Relaxed structures: Sc4InN5

In Sc4InN5, every In atom was replaced by Al or Ga. Each began in the structure of Sc4InN5, and the atoms and the lattice relaxed within its symmetry.

Sc4GaN5 (C2/m), held on the lattice of Sc4InN5, relaxed in PBEsol (VASP):
{"group": "C2/m", "cell": {"a": 10.55, "b": 3.197, "c": 7.801, "beta": 119.31}, "sites": [["Ga", "2b", 0, 0.5, 0], ["N", "2d", 0, 0.5, 0.5], ["N", "4i", 0.098, 0, 0.9028], ["N", "4i", 0.201, 0.5, 0.2996], ["Sc", "4i", 0.0993, 0, 0.3965], ["Sc", "4i", 0.2013, 0.5, 0.8015]]}
